Relaxed structures: Sb

In pure Sb, a fraction x of the Sb atoms was replaced by As. Every composition used one cell of 8 atoms, and the atoms and the lattice relaxed.

Sb3As (R-3m), relaxed in PBE (VASP):
{"group": "R-3m", "cell": {"a": 8.487, "c": 11.547}, "sites": [["As", "6c", 0, 0, 0.2786], ["Sb", "18h", 0.01, 0.505, 0.2675]]}

SbAs (R3m), relaxed in PBE (VASP):
{"group": "R3m", "cell": {"a": 4.105, "c": 11.017}, "sites": [["As", "3a", 0, 0, 0.2694], ["Sb", "3a", 0, 0, 0.7306]]}

SbAs3 (R-3m), relaxed in PBE (VASP):
{"group": "R-3m", "cell": {"a": 7.914, "c": 11.234}, "sites": [["As", "18h", 0.011, 0.5055, 0.7229], ["Sb", "6c", 0, 0, 0.2618]]}
